Ga5BP6 (P3m1)

Ga5BP6 was built from Ga5AlP6 (P3m1; itself made from GaP by substitution) by replacing Al by B.

PBEsol: plane-wave DFT (VASP), gave the structure
PET-OMat-S: machine-learned potential, relaxed for itself

Computing times, on virtual CPUs of a shared server
Method | k-points | One run
PBEsol (VASP) | 9×9×2 | 3.1 min on 2 CPUs
PET-OMat-S | n/a | under 1 s on 1 CPU
One run is the wall time to compute the 12-atom cell from scratch, at fixed geometry with those k-points, plus any analysis of its bands, orbitals and charges, which differs between methods.

The formation energy's elemental references include orthorhombic P.

The crystal is trigonal, P3m1 (No. 156), with a = 3.744 Å, c = 18.441 Å. Its sites are B 1b (1/3, 2/3, 0.1626); P 1a (0, 0, 0.8843), 1c (2/3, 1/3, 0.7119), 1b (1/3, 2/3, 0.5396), 1a (0, 0, 0.3673), 1c (2/3, 1/3, 0.1946), 1b (1/3, 2/3, 0.0566); Ga 1a (0, 0, 0.0111), 1c (2/3, 1/3, 0.8389), 1b (1/3, 2/3, 0.6666), 1a (0, 0, 0.4943), 1c (2/3, 1/3, 0.3221). Ga has 4 P at 2.32 to 2.35 Å; B has 4 P at 1.95 to 2.24 Å.

Band gap (eV): PBEsol gives 0.63
Formation energy (eV/atom): PBEsol gives −0.280, PET-OMat-S gives −0.288
Volume per atom (Å³): PBEsol gives 18.65, PET-OMat-S gives 19.28
Bulk modulus (GPa): PET-OMat-S gives 83
Harmonic-mean electron mass (m_e): PBEsol gives 0.238
Harmonic-mean hole mass (m_e): PBEsol gives 0.22

In PBEsol the gap is nearly direct; the valence edge is mainly P p; the conduction edge is mainly B s and P s. The tight-binding model GFN1-xTB disagrees on the volume per atom, giving 20.81 Å³.

At 0 K, PET-OMat-S finds no imaginary vibration in a supercell of 48 atoms.